Relaxed structures: Sr2ZnMoO6

In Sr2ZnMoO6, one Mo atom in 4 was replaced by V, Ta or W. All runs used one cell of 40 atoms, in which the atoms and the lattice relaxed.

Sr2ZnMoO6 (I4/m), relaxed in r2SCAN:
{"group": "I4/m", "cell": {"a": 5.562, "c": 8.019}, "sites": [["Mo", "2a", 0, 0, 0], ["O", "4e", 0, 0, 0.2393], ["O", "8h", 0.198, 0.2811, 0], ["Sr", "4d", 0, 0.5, 0.25], ["Zn", "2b", 0, 0, 0.5]]}

Sr2ZnMoO6 (I4/m), relaxed in r2SCAN+D3(BJ)-ATM:
{"group": "I4/m", "cell": {"a": 5.548, "c": 8.005}, "sites": [["Mo", "2a", 0, 0, 0], ["O", "4e", 0, 0, 0.2394], ["O", "8h", 0.1979, 0.2818, 0], ["Sr", "4d", 0, 0.5, 0.25], ["Zn", "2b", 0, 0, 0.5]]}

V substituting for Mo in Sr2ZnMoO6 (I4/m), 1 in 4, spin-polarized, relaxed in r2SCAN:
{"group": "I4/m", "cell": {"a": 7.841, "c": 15.899}, "sites": [["Mo", "2b", 0, 0, 0.5], ["Mo", "4d", 0, 0.5, 0.25], ["O", "4e", 0, 0, 0.1186], ["O", "4e", 0, 0, 0.3799], ["O", "8g", 0, 0.5, 0.1294], ["O", "8h", 0.0258, 0.2382, 0], ["O", "8h", 0.0299, 0.2415, 0.5], ["O", "16i", 0.0435, 0.7396, 0.2499], ["Sr", "16i", 0.2448, 0.2451, 0.1222], ["V", "2a", 0, 0, 0], ["Zn", "4c", 0, 0.5, 0], ["Zn", "4e", 0, 0, 0.25]]}

V substituting for Mo in Sr2ZnMoO6 (I4/m), 1 in 4, spin-polarized, relaxed in PBEsol:
{"group": "I4/m", "cell": {"a": 7.799, "c": 15.869}, "sites": [["Mo", "2b", 0, 0, 0.5], ["Mo", "4d", 0, 0.5, 0.25], ["O", "4e", 0, 0, 0.1189], ["O", "4e", 0, 0, 0.3798], ["O", "8g", 0, 0.5, 0.1293], ["O", "8h", 0.0316, 0.2381, 0], ["O", "8h", 0.037, 0.2416, 0.5], ["O", "16i", 0.048, 0.7398, 0.25], ["Sr", "16i", 0.2446, 0.2448, 0.1223], ["V", "2a", 0, 0, 0], ["Zn", "4c", 0, 0.5, 0], ["Zn", "4e", 0, 0, 0.25]]}

V substituting for Mo in Sr2ZnMoO6 (I4/m), 1 in 4, spin-polarized, relaxed in r2SCAN+D3(BJ)-ATM:
{"group": "I4/m", "cell": {"a": 7.82, "c": 15.868}, "sites": [["Mo", "2b", 0, 0, 0.5], ["Mo", "4d", 0, 0.5, 0.25], ["O", "4e", 0, 0, 0.1187], ["O", "4e", 0, 0, 0.3799], ["O", "8g", 0, 0.5, 0.1293], ["O", "8h", 0.0256, 0.2385, 0], ["O", "8h", 0.0298, 0.2418, 0.5], ["O", "16i", 0.044, 0.7398, 0.2499], ["Sr", "16i", 0.2448, 0.2452, 0.1222], ["V", "2a", 0, 0, 0], ["Zn", "4c", 0, 0.5, 0], ["Zn", "4e", 0, 0, 0.2499]]}

Ta substituting for Mo in Sr2ZnMoO6 (I4/m), 1 in 4, spin-polarized, relaxed in r2SCAN:
{"group": "I4/m", "cell": {"a": 7.874, "c": 16.058}, "sites": [["Mo", "2b", 0, 0, 0.5], ["Mo", "4d", 0, 0.5, 0.25], ["O", "4e", 0, 0, 0.123], ["O", "4e", 0, 0, 0.3803], ["O", "8g", 0, 0.5, 0.1306], ["O", "8h", 0.0388, 0.2482, 0], ["O", "8h", 0.0405, 0.239, 0.5], ["O", "16i", 0.0419, 0.7391, 0.2511], ["Sr", "16i", 0.2492, 0.7503, 0.125], ["Ta", "2a", 0, 0, 0], ["Zn", "4c", 0, 0.5, 0], ["Zn", "4e", 0, 0, 0.2497]]}

Ta substituting for Mo in Sr2ZnMoO6 (I4/m), 1 in 4, spin-polarized, relaxed in PBEsol:
{"group": "I4/m", "cell": {"a": 7.839, "c": 16.0}, "sites": [["Mo", "2b", 0, 0, 0.5], ["Mo", "4d", 0, 0.5, 0.25], ["O", "4e", 0, 0, 0.1234], ["O", "4e", 0, 0, 0.3799], ["O", "8g", 0, 0.5, 0.1303], ["O", "8h", 0.0435, 0.2482, 0], ["O", "8h", 0.0456, 0.2389, 0.5], ["O", "16i", 0.0463, 0.7392, 0.2511], ["Sr", "16i", 0.2491, 0.7503, 0.1249], ["Ta", "2a", 0, 0, 0], ["Zn", "4c", 0, 0.5, 0], ["Zn", "4e", 0, 0, 0.2499]]}

Ta substituting for Mo in Sr2ZnMoO6 (I4/m), 1 in 4, spin-polarized, relaxed in r2SCAN+D3(BJ)-ATM:
{"group": "I4/m", "cell": {"a": 7.853, "c": 16.028}, "sites": [["Mo", "2b", 0, 0, 0.5], ["Mo", "4d", 0, 0.5, 0.25], ["O", "4e", 0, 0, 0.1231], ["O", "4e", 0, 0, 0.3802], ["O", "8g", 0, 0.5, 0.1305], ["O", "8h", 0.0391, 0.2484, 0], ["O", "8h", 0.0409, 0.2393, 0.5], ["O", "16i", 0.0423, 0.7394, 0.2511], ["Sr", "16i", 0.2491, 0.7503, 0.125], ["Ta", "2a", 0, 0, 0], ["Zn", "4c", 0, 0.5, 0], ["Zn", "4e", 0, 0, 0.2497]]}

W substituting for Mo in Sr2ZnMoO6 (I4/m), 1 in 4, relaxed in r2SCAN:
{"group": "I4/m", "cell": {"a": 7.871, "c": 16.044}, "sites": [["Mo", "2b", 0, 0, 0.5], ["Mo", "4d", 0, 0.5, 0.25], ["O", "4e", 0, 0, 0.1197], ["O", "4e", 0, 0, 0.3803], ["O", "8g", 0, 0.5, 0.1304], ["O", "8h", 0.0415, 0.2394, 0.5], ["O", "8h", 0.0426, 0.2396, 0], ["O", "16i", 0.0411, 0.7395, 0.25], ["Sr", "16i", 0.2493, 0.2493, 0.3747], ["W", "2a", 0, 0, 0], ["Zn", "4c", 0, 0.5, 0], ["Zn", "4e", 0, 0, 0.2497]]}

W substituting for Mo in Sr2ZnMoO6 (I4/m), 1 in 4, relaxed in PBEsol:
{"group": "I4/m", "cell": {"a": 7.83, "c": 16.01}, "sites": [["Mo", "2b", 0, 0, 0.5], ["Mo", "4d", 0, 0.5, 0.25], ["O", "4e", 0, 0, 0.1199], ["O", "4e", 0, 0, 0.3801], ["O", "8g", 0, 0.5, 0.1303], ["O", "8h", 0.0462, 0.2396, 0.5], ["O", "8h", 0.0476, 0.24, 0], ["O", "16i", 0.0459, 0.7397, 0.25], ["Sr", "16i", 0.2491, 0.2493, 0.3747], ["W", "2a", 0, 0, 0], ["Zn", "4c", 0, 0.5, 0], ["Zn", "4e", 0, 0, 0.2498]]}

W substituting for Mo in Sr2ZnMoO6 (I4/m), 1 in 4, relaxed in r2SCAN+D3(BJ)-ATM:
{"group": "I4/m", "cell": {"a": 7.851, "c": 16.014}, "sites": [["Mo", "2b", 0, 0, 0.5], ["Mo", "4d", 0, 0.5, 0.25], ["O", "4e", 0, 0, 0.1198], ["O", "4e", 0, 0, 0.3802], ["O", "8g", 0, 0.5, 0.1303], ["O", "8h", 0.0419, 0.2396, 0.5], ["O", "8h", 0.043, 0.2399, 0], ["O", "16i", 0.0414, 0.7398, 0.25], ["Sr", "16i", 0.2493, 0.2493, 0.3747], ["W", "2a", 0, 0, 0], ["Zn", "4c", 0, 0.5, 0], ["Zn", "4e", 0, 0, 0.2497]]}
